Relaxed structures: Ag3Cu3Sn2

Shear strain was applied to Ag3Cu3Sn2 between [010] and [001]. The strain is the decrease of the right angle between them, in hundredths of a radian. Indices refer to the conventional cell of the ordered crystal (Pmm2). Only the atoms relaxed in the strained cells.

Ag3Cu3Sn2 (Pmm2), relaxed in PBE (VASP):
{"group": "Pmm2", "cell": {"a": 4.61, "b": 5.885, "c": 5.058}, "sites": [["Ag", "1c", 0.5, 0, 0.6846], ["Ag", "2h", 0.5, 0.2562, 0.16], ["Cu", "1b", 0, 0.5, 0.3292], ["Cu", "2g", 0, 0.2711, 0.8387], ["Sn", "1a", 0, 0, 0.3273], ["Sn", "1d", 0.5, 0.5, 0.6615]]}

Ag3Cu3Sn2 (Pmm2), +1.5% shear strain between [010] and [001], relaxed in PBE (VASP):
{"group": "Pm", "cell": {"a": 5.058, "b": 4.61, "c": 5.885, "beta": 90.86}, "sites": [["Ag", "1b", 0.159, 0.5, 0.2568], ["Ag", "1b", 0.1611, 0.5, 0.7444], ["Ag", "1b", 0.6847, 0.5, 0.9981], ["Cu", "1a", 0.329, 0, 0.5014], ["Cu", "1a", 0.8383, 0, 0.7282], ["Cu", "1a", 0.8389, 0, 0.2704], ["Sn", "1a", 0.3274, 0, 0.002], ["Sn", "1b", 0.6616, 0.5, 0.4987]]}

Ag3Cu3Sn2 (Pmm2), +3% shear strain between [010] and [001], relaxed in PBE (VASP):
{"group": "Pm", "cell": {"a": 5.059, "b": 4.61, "c": 5.886, "beta": 91.72}, "sites": [["Ag", "1b", 0.1577, 0.5, 0.2572], ["Ag", "1b", 0.162, 0.5, 0.7448], ["Ag", "1b", 0.6846, 0.5, 0.9959], ["Cu", "1a", 0.3284, 0, 0.503], ["Cu", "1a", 0.8383, 0, 0.7278], ["Cu", "1a", 0.8397, 0, 0.27], ["Sn", "1a", 0.3278, 0, 0.004], ["Sn", "1b", 0.6615, 0.5, 0.4974]]}

Ag3Cu3Sn2 (Pmm2), +4.5% shear strain between [010] and [001], relaxed in PBE (VASP):
{"group": "Pm", "cell": {"a": 5.059, "b": 4.61, "c": 5.887, "beta": 92.58}, "sites": [["Ag", "1b", 0.1565, 0.5, 0.2579], ["Ag", "1b", 0.1627, 0.5, 0.7456], ["Ag", "1b", 0.6845, 0.5, 0.9938], ["Cu", "1a", 0.328, 0, 0.5047], ["Cu", "1a", 0.8383, 0, 0.7268], ["Cu", "1a", 0.8406, 0, 0.2692], ["Sn", "1a", 0.328, 0, 0.006], ["Sn", "1b", 0.6615, 0.5, 0.4961]]}
